Relaxed structures: Hf5VC6

In Hf5VC6, every Hf atom was replaced by Ti or Zr. Each began in the structure of Hf5VC6, and the atoms and the lattice relaxed within its symmetry.

Hf5VC6 (C2/m), relaxed in LAK (VASP):
{"group": "C2/m", "cell": {"a": 5.621, "b": 9.736, "c": 5.621, "beta": 109.49}, "sites": [["C", "4i", 0.2431, 0.5, 0.2548], ["C", "8j", 0.2433, 0.3377, 0.7432], ["Hf", "2a", 0, 0, 0], ["Hf", "4g", 0, 0.3339, 0], ["Hf", "4h", 0, 0.1665, 0.5], ["V", "2d", 0, 0.5, 0.5]]}

Ti5VC6 (C2/m), relaxed in r2SCAN (VASP):
{"group": "C2/m", "cell": {"a": 5.264, "b": 9.12, "c": 5.266, "beta": 109.49}, "sites": [["C", "4i", 0.2462, 0.5, 0.2528], ["C", "8j", 0.2464, 0.3356, 0.7464], ["Ti", "2a", 0, 0, 0], ["Ti", "4g", 0, 0.333, 0], ["Ti", "4h", 0, 0.1665, 0.5], ["V", "2d", 0, 0.5, 0.5]]}

Zr5VC6 (C2/m), relaxed in LAK (VASP):
{"group": "C2/m", "cell": {"a": 5.707, "b": 9.887, "c": 5.706, "beta": 109.5}, "sites": [["C", "4i", 0.2409, 0.5, 0.2564], ["C", "8j", 0.2412, 0.339, 0.7413], ["V", "2d", 0, 0.5, 0.5], ["Zr", "2a", 0, 0, 0], ["Zr", "4g", 0, 0.3339, 0], ["Zr", "4h", 0, 0.1665, 0.5]]}

Ti5VC6 (C2/m), held on the lattice of Hf5VC6, relaxed in r2SCAN (VASP):
{"group": "C2/m", "cell": {"a": 5.586, "b": 9.679, "c": 5.587, "beta": 109.5}, "sites": [["C", "4i", 0.2458, 0.5, 0.2521], ["C", "8j", 0.2461, 0.3358, 0.746], ["Ti", "2a", 0, 0, 0], ["Ti", "4g", 0, 0.3343, 0], ["Ti", "4h", 0, 0.167, 0.5], ["V", "2d", 0, 0.5, 0.5]]}

Ti5VC6 (C2/m), held on the lattice of Hf5VC6, relaxed in PBEsol (VASP):
{"group": "C2/m", "cell": {"a": 5.551, "b": 9.619, "c": 5.552, "beta": 109.5}, "sites": [["C", "4i", 0.2461, 0.5, 0.2525], ["C", "8j", 0.2463, 0.3357, 0.746], ["Ti", "2a", 0, 0, 0], ["Ti", "4g", 0, 0.3338, 0], ["Ti", "4h", 0, 0.1667, 0.5], ["V", "2d", 0, 0.5, 0.5]]}
